Orthorhombic Cd2Zn2S3Te from first principles

This crystal was built from Cd2Zn2S3Se (Pmm2; itself made from CdZnS2 by substitution) by replacing Se by Te.

Method
The geometry is from PBE (VASP, 450 eV cutoff) under symmetry constraints. Single-point runs followed with the hybrid HSE06@PBE (GPAW). Values from the machine-learned potential PET-MAD-S 1.6+D3(BJ) follow a separate relaxation.

Computing times, on virtual CPUs of a shared server
Method | k-points | One run
PBE (VASP) | 6×6×2 | not given
r2SCAN (VASP) | 6×6×2 | not given
HSE06@PBE (GPAW) | 3×3×1 | 52 s on 2 CPUs
PET-MAD-S 1.6+D3(BJ) | n/a | under 1 s on 1 CPU
One run is the wall time to compute the 8-atom cell from scratch, at fixed geometry with those k-points, plus any analysis of its bands, orbitals and charges, which differs between methods.

Spin-orbit coupling is left out of the properties listed below, though the crystal holds Te. The formation energy's elemental references include the S8 molecule.

Structure
{"space_group": "Pmm2 (No. 25)", "abc_angstrom": [4.117, 4.165, 11.768], "angles": [90, 90, 90], "sites": [["S", "1b", 0, 0.5, 0.8617], ["S", "1c", 0.5, 0, 0.653], ["S", "1c", 0.5, 0, 0.12], ["Zn", "1a", 0, 0, 0.7584], ["Zn", "1a", 0, 0, 0.2272], ["Te", "1b", 0, 0.5, 0.3632], ["Cd", "1d", 0.5, 0.5, 0.9917], ["Cd", "1d", 0.5, 0.5, 0.5247]]}

Properties
Property | Method and value
Band gap (eV) | PBE gives 0.39, HSE06@PBE gives 1.13
Formation energy (eV/atom) | PBE gives −0.605, PET-MAD-S 1.6+D3(BJ) gives −0.809
Volume per atom (Å³) | PBE gives 25.22, PET-MAD-S 1.6+D3(BJ) gives 24.04
Bulk modulus (GPa) | PET-MAD-S 1.6+D3(BJ) gives 61
Harmonic-mean electron mass (m_e) | PBE gives 0.102

In PBE the gap is indirect; the valence edge is mainly Te p; the conduction edge is mainly S s, Zn s and Cd s.

Stability
At 0 K, PET-MAD-S 1.6+D3(BJ) finds no imaginary vibration in a supercell of 32 atoms.